Sn4S5TeSe2 (Pm)

This crystal was derived from Sn4S5Se3 (Pm; itself made from SnS2 by substitution) by replacing 33.3% of the Se by Te in an ordered pattern.

How was it computed?
We optimised the atoms and lattice with plane-wave PBE+D3(BJ) in VASP, keeping the symmetry.

Computing times, on virtual CPUs of a shared server
Method | k-points | One run
PBE+D3(BJ) (VASP) | 5×8×3 | 2.9 min on 4 CPUs
r2SCAN+rVV10 (VASP) | 5×8×3 | 4.9 min on 4 CPUs
HSE06 (VASP) | 3×4×2 | 9.6 min on 8 CPUs
One run is the wall time to compute the 12-atom cell from scratch, at fixed geometry with those k-points, plus any analysis of its bands, orbitals and charges, which differs between methods.

The density of states is a broadened average over interpolated bands, and can be 20% or more from the value at the Fermi level itself. The formation energy's elemental references include the S8 molecule.

Where are the atoms?
The crystal is monoclinic, Pm (No. 6), with a = 6.543 Å, b = 3.719 Å, c = 12.098 Å, β = 90.3°. Its sites are S 1b (0.832, 1/2, 0.7511), 1a (0.994, 0, 0.5097), 1a (0.330, 0, 0.7505), 1a (0.663, 0, 0.2402), 1b (0.497, 1/2, 0.5097); Te 1b (0.172, 1/2, 0.2760); Se 1a (0.999, 0, 0.9861), 1b (0.511, 1/2, 0.9805); Sn 1b (0.163, 1/2, 0.6304), 1b (0.833, 1/2, 0.1229), 1a (0.663, 0, 0.6310), 1a (0.344, 0, 0.1118).

What does the calculation predict?
Property | PBE+D3(BJ)
Formation energy (eV/atom) | −0.412
Volume per atom (Å³) | 24.53
Density of states within 0.4 eV of E_F (states/eV per atom) | 0.13

It has no band gap in PBE+D3(BJ), and the states at the Fermi level are mainly Sn s, Te p and S p.